Relaxed structures: Ca2Ga3Al

The outermost plane of Al on both faces of a (010) film of Ca2Ga3Al was replaced by Zn, Ge or In. The film has 24 atoms in its cell. They relaxed, at the in-plane lattice that an earlier step gave it.

A (010) film of Ca2Ga3Al, about 9 Å thick (on the ordered crystal's own axes), relaxed in PBEsol:
24
Lattice="7.6374 -0.0001 0 -0.0977 7.2857 0 0 0 19.7321" pbc="T T F"
Ca 3.095 0.02 6.418
Al 6.065 1.315 6.408
Ca 3.734 3.661 6.357
Ga 5.962 5.963 6.44
Ga 0.868 2.377 6.464
Ga 0.79 4.99 6.458
Ca 0.092 0.01 8.716
Ga 4.709 1.37 8.703
Ga 2.214 2.293 8.728
Ca 6.768 3.674 8.733
Al 2.155 4.966 8.737
Ga 4.638 5.976 8.743
Ca 2.998 0.031 10.999
Al 6.023 1.323 10.995
Ga 0.869 2.333 10.989
Ca 3.862 3.652 11.016
Ga 0.841 5.013 11.029
Ga 5.984 5.936 11.005
Ga 4.657 1.347 13.275
Ga 2.192 2.32 13.293
Ca 6.865 3.662 13.314
Al 2.197 4.958 13.325
Ga 4.637 6.02 13.268
Ca 7.601 0.018 13.375

A (010) film of Ca2Ga3Al, about 9 Å thick (on the ordered crystal's own axes), relaxed in r2SCAN:
24
Lattice="7.6374 -0.0001 0 -0.0977 7.2857 0 0 0 19.7321" pbc="T T F"
Ca 3.729 3.664 6.286
Ca 3.094 0.023 6.357
Al 6.066 1.314 6.386
Ga 0.791 4.988 6.443
Ga 5.963 5.967 6.424
Ga 0.865 2.379 6.451
Ca 0.09 0.011 8.702
Ga 4.712 1.358 8.694
Ga 2.218 2.301 8.718
Ca 6.767 3.674 8.72
Al 2.157 4.956 8.725
Ga 4.636 5.978 8.732
Ca 2.998 0.031 11.012
Al 6.024 1.313 11.007
Ga 0.867 2.336 11
Ca 3.86 3.654 11.03
Ga 0.844 5.001 11.038
Ga 5.988 5.944 11.014
Ga 4.658 1.345 13.289
Ga 2.193 2.324 13.308
Al 2.199 4.956 13.346
Ga 4.635 6.022 13.281
Ca 7.597 0.022 13.446
Ca 6.864 3.665 13.375

A (010) film of Ca2Ga3Al, about 9 Å thick (on the ordered crystal's own axes), with Zn for the outermost Al, relaxed in PBEsol:
24
Lattice="7.6374 -0.0001 0 -0.0977 7.2857 0 0 0 20.0187" pbc="T T F"
Ca 3.758 3.679 6.542
Ga 5.911 5.983 6.505
Ca 3.088 0.014 6.577
Zn 6.156 1.303 6.644
Ga 0.873 2.403 6.555
Ga 0.764 5.032 6.614
Ga 4.687 1.358 8.826
Ga 2.2 2.28 8.849
Ca 6.774 3.661 8.878
Al 2.148 4.96 8.895
Ga 4.653 5.945 8.876
Ca -0.021 7.281 8.859
Ca 3.004 0.018 11.141
Al 6.015 1.317 11.124
Ga 0.883 2.302 11.143
Ca 3.846 3.638 11.159
Ga 0.82 5 11.193
Ga 5.97 5.923 11.169
Ga 4.632 1.389 13.404
Ca 6.858 3.656 13.442
Zn 2.289 4.946 13.374
Ca 7.626 0.037 13.477
Ga 2.141 2.34 13.513
Ga 4.643 6.045 13.463

A (010) film of Ca2Ga3Al, about 9 Å thick (on the ordered crystal's own axes), with Zn for the outermost Al, relaxed in r2SCAN:
24
Lattice="7.6374 -0.0001 0 -0.0977 7.2857 0 0 0 20.0187" pbc="T T F"
Ca 3.084 0.018 6.522
Ga 0.872 2.414 6.534
Ca 3.747 3.683 6.482
Ga 5.908 5.968 6.488
Zn 6.167 1.287 6.606
Ga 0.772 5.038 6.599
Ca 0.072 0.001 8.844
Ga 4.687 1.349 8.815
Ga 2.208 2.29 8.839
Ca 6.774 3.662 8.858
Al 2.148 4.953 8.887
Ga 4.651 5.951 8.868
Al 6.016 1.31 11.132
Ca 3.004 0.019 11.16
Ga 0.881 2.308 11.151
Ca 3.841 3.644 11.175
Ga 0.82 4.992 11.204
Ga 5.978 5.933 11.18
Ga 4.639 1.395 13.42
Zn 2.299 4.929 13.413
Ca 7.615 0.04 13.537
Ga 2.138 2.325 13.53
Ca 6.854 3.661 13.497
Ga 4.642 6.056 13.485

A (010) film of Ca2Ga3Al, about 9 Å thick (on the ordered crystal's own axes), with Ge for the outermost Al, relaxed in PBEsol:
24
Lattice="7.6374 -0.0001 0 -0.0977 7.2857 0 0 0 20.0187" pbc="T T F"
Ca 3.828 3.65 6.521
Ga 5.941 6.028 6.541
Ca 3.157 0.004 6.588
Ga 0.825 2.472 6.633
Ga 0.756 5.036 6.622
Ge 6.002 1.392 6.655
Ca 0.052 0.009 8.808
Al 2.163 4.934 8.831
Ga 4.717 1.301 8.916
Ga 2.239 2.248 8.869
Ca 6.763 3.644 8.929
Ga 4.646 5.897 8.917
Ca 2.993 0.001 11.09
Ga 0.876 2.254 11.102
Ga 0.849 4.944 11.102
Ga 6.009 5.891 11.149
Al 6.03 1.291 11.187
Ca 3.822 3.651 11.21
Ga 4.624 1.393 13.396
Ca 6.927 3.647 13.431
Ge 2.134 5.035 13.364
Ga 4.595 6.115 13.386
Ca 0.058 0.007 13.498
Ga 2.172 2.385 13.477

A (010) film of Ca2Ga3Al, about 9 Å thick (on the ordered crystal's own axes), with Ge for the outermost Al, relaxed in r2SCAN:
24
Lattice="7.6374 -0.0001 0 -0.0977 7.2857 0 0 0 20.0187" pbc="T T F"
Ca 3.165 0.008 6.524
Ca 3.828 3.66 6.45
Ga 5.937 6.029 6.499
Ge 5.997 1.4 6.644
Ga 0.829 2.481 6.611
Ga 0.759 5.039 6.609
Ca 0.046 0.004 8.781
Al 2.169 4.917 8.821
Ga 4.714 1.285 8.913
Ga 2.239 2.25 8.859
Ca 6.762 3.642 8.911
Ga 4.644 5.898 8.913
Ga 0.874 2.255 11.106
Ga 0.847 4.928 11.106
Ca 2.894 7.285 11.107
Al 6.036 1.274 11.198
Ca 3.816 3.647 11.237
Ga 6.009 5.893 11.16
Ga 4.627 1.396 13.41
Ge 2.129 5.043 13.374
Ga 4.599 6.124 13.407
Ga 2.167 2.386 13.519
Ca 6.935 3.651 13.494
Ca 0.058 0.017 13.569

A (010) film of Ca2Ga3Al, about 9 Å thick (on the ordered crystal's own axes), with In for the outermost Al, relaxed in PBEsol:
24
Lattice="7.6374 -0.0001 0 -0.0977 7.2857 0 0 0 20.0187" pbc="T T F"
In 6.033 1.382 6.335
Ca 3.702 3.679 6.471
Ca 3.097 0.024 6.57
Ga 0.946 2.401 6.603
Ga 0.79 5.002 6.612
Ga 5.95 5.845 6.565
Ca 0.065 0.015 8.817
Ga 4.697 1.368 8.878
Ga 2.23 2.291 8.881
Ca 6.766 3.662 8.884
Al 2.166 4.968 8.882
Ga 4.646 5.976 8.876
Ca 2.997 0.02 11.135
Al 6.033 1.325 11.137
Ga 0.876 2.333 11.143
Ga 0.83 5.011 11.141
Ga 5.999 5.934 11.138
Ca 3.835 3.658 11.202
Ga 4.657 1.359 13.407
Ca 6.867 3.667 13.449
Ga 4.716 6.043 13.416
Ca 7.57 0.037 13.548
Ga 2.18 2.202 13.454
In 2.166 5.024 13.684

A (010) film of Ca2Ga3Al, about 9 Å thick (on the ordered crystal's own axes), with In for the outermost Al, relaxed in r2SCAN:
24
Lattice="7.6374 -0.0001 0 -0.0977 7.2857 0 0 0 20.0187" pbc="T T F"
In 6.033 1.386 6.296
Ca 3.694 3.684 6.39
Ca 3.099 0.027 6.513
Ga 5.951 5.838 6.549
Ga 0.944 2.403 6.596
Ga 0.787 4.999 6.599
Ca 0.059 0.018 8.794
Ga 4.701 1.36 8.877
Ga 2.238 2.298 8.87
Ca 6.765 3.662 8.875
Al 2.17 4.958 8.869
Ga 4.647 5.98 8.863
Ca 2.995 0.02 11.144
Ga 0.833 5.003 11.142
Ga 6.008 5.941 11.149
Al 6.038 1.315 11.15
Ga 0.877 2.337 11.155
Ca 3.829 3.66 11.224
Ga 4.655 1.356 13.42
Ga 4.714 6.046 13.422
Ga 2.181 2.195 13.469
Ca 6.869 3.67 13.505
Ca 7.561 0.041 13.629
In 2.165 5.029 13.722
